Relaxed structures: SrCaSn2Te4

In SrCaSn2Te4, one Sn atom in 8 (site 1 of 2) was replaced by Ga, Ge or Bi. All runs used one cell of 32 atoms, in which the atoms and the lattice relaxed.

Ga substituting for Sn (site 1 of 2) in SrCaSn2Te4 (P2/m), 1 in 8, relaxed in r2SCAN:
{"group": "C2/m", "cell": {"a": 15.788, "b": 18.184, "c": 9.22, "beta": 124.94}, "sites": [["Ca", "2a", 0, 0, 0], ["Ca", "2b", 0, 0.5, 0], ["Ca", "4g", 0, 0.2503, 0], ["Ga", "2d", 0, 0.5, 0.5], ["Sn", "2c", 0, 0, 0.5], ["Sn", "4h", 0, 0.253, 0.5], ["Sn", "8j", 0.2481, 0.3759, 0.5012], ["Sr", "8j", 0.2497, 0.3753, 0.9992], ["Te", "4i", 0.2469, 0, 0.2546], ["Te", "4i", 0.2493, 0.5, 0.2578], ["Te", "8j", 0.004, 0.3745, 0.2515], ["Te", "8j", 0.0047, 0.1252, 0.2538], ["Te", "8j", 0.2491, 0.2502, 0.2571]]}

Ga substituting for Sn (site 1 of 2) in SrCaSn2Te4 (P2/m), 1 in 8, relaxed in PBEsol:
{"group": "C2/m", "cell": {"a": 15.539, "b": 17.887, "c": 9.105, "beta": 124.78}, "sites": [["Ca", "2a", 0, 0, 0], ["Ca", "2b", 0, 0.5, 0], ["Ca", "4g", 0, 0.2513, 0], ["Ga", "2d", 0, 0.5, 0.5], ["Sn", "2c", 0, 0, 0.5], ["Sn", "4h", 0, 0.2524, 0.5], ["Sn", "8j", 0.248, 0.3759, 0.5008], ["Sr", "8j", 0.25, 0.1248, 0.0005], ["Te", "4i", 0.2482, 0, 0.2556], ["Te", "4i", 0.2497, 0.5, 0.2585], ["Te", "8j", 0.0038, 0.3758, 0.2532], ["Te", "8j", 0.0051, 0.1255, 0.2543], ["Te", "8j", 0.2491, 0.2506, 0.2574]]}

Ge substituting for Sn (site 1 of 2) in SrCaSn2Te4 (P2/m), 1 in 8, relaxed in r2SCAN:
{"group": "C2/m", "cell": {"a": 15.807, "b": 18.247, "c": 9.182, "beta": 125.03}, "sites": [["Ca", "2a", 0, 0, 0], ["Ca", "2b", 0, 0.5, 0], ["Ca", "4g", 0, 0.2524, 0], ["Ge", "2d", 0, 0.5, 0.5], ["Sn", "2c", 0, 0, 0.5], ["Sn", "4h", 0, 0.251, 0.5], ["Sn", "8j", 0.2494, 0.3757, 0.5011], ["Sr", "8j", 0.25, 0.3751, 0.9992], ["Te", "4i", 0.2435, 0.5, 0.7357], ["Te", "4i", 0.2488, 0.5, 0.2567], ["Te", "8j", 0.0042, 0.3789, 0.2608], ["Te", "8j", 0.0042, 0.1252, 0.2509], ["Te", "8j", 0.248, 0.2505, 0.2555]]}

Ge substituting for Sn (site 1 of 2) in SrCaSn2Te4 (P2/m), 1 in 8, relaxed in PBEsol:
{"group": "C2/m", "cell": {"a": 15.567, "b": 17.972, "c": 9.066, "beta": 124.92}, "sites": [["Ca", "2a", 0, 0, 0], ["Ca", "2b", 0, 0.5, 0], ["Ca", "4g", 0, 0.2532, 0], ["Ge", "2d", 0, 0.5, 0.5], ["Sn", "2c", 0, 0, 0.5], ["Sn", "4h", 0, 0.2507, 0.5], ["Sn", "8j", 0.2494, 0.3756, 0.5009], ["Sr", "8j", 0.2499, 0.1249, 0.0007], ["Te", "4i", 0.2428, 0.5, 0.735], ["Te", "4i", 0.249, 0.5, 0.2572], ["Te", "8j", 0.0042, 0.3794, 0.2619], ["Te", "8j", 0.0045, 0.1255, 0.2513], ["Te", "8j", 0.2481, 0.2505, 0.2561]]}

Bi substituting for Sn (site 1 of 2) in SrCaSn2Te4 (P2/m), 1 in 8, relaxed in r2SCAN:
{"group": "C2/m", "cell": {"a": 15.867, "b": 18.443, "c": 9.202, "beta": 125.18}, "sites": [["Bi", "2a", 0, 0, 0], ["Ca", "2c", 0, 0, 0.5], ["Ca", "2d", 0, 0.5, 0.5], ["Ca", "4h", 0, 0.2534, 0.5], ["Sn", "2b", 0, 0.5, 0], ["Sn", "4g", 0, 0.2508, 0], ["Sn", "8j", 0.2496, 0.1261, 0.5027], ["Sr", "8j", 0.2482, 0.125, 0.9979], ["Te", "4i", 0.2461, 0, 0.2558], ["Te", "4i", 0.2483, 0, 0.7409], ["Te", "8j", 0.0031, 0.3762, 0.2541], ["Te", "8j", 0.0062, 0.1269, 0.261], ["Te", "8j", 0.2491, 0.2504, 0.7413]]}

Bi substituting for Sn (site 1 of 2) in SrCaSn2Te4 (P2/m), 1 in 8, relaxed in PBEsol:
{"group": "C2/m", "cell": {"a": 15.637, "b": 18.168, "c": 9.071, "beta": 124.93}, "sites": [["Bi", "2a", 0, 0, 0], ["Ca", "2c", 0, 0, 0.5], ["Ca", "2d", 0, 0.5, 0.5], ["Ca", "4h", 0, 0.2521, 0.5], ["Sn", "2b", 0, 0.5, 0], ["Sn", "4g", 0, 0.2514, 0], ["Sn", "8j", 0.2486, 0.3742, 0.4962], ["Sr", "8j", 0.248, 0.1249, 0.9981], ["Te", "4i", 0.2488, 0, 0.2599], ["Te", "4i", 0.2489, 0, 0.741], ["Te", "8j", 0.0031, 0.3756, 0.2535], ["Te", "8j", 0.0071, 0.1255, 0.2588], ["Te", "8j", 0.2489, 0.2503, 0.7408]]}
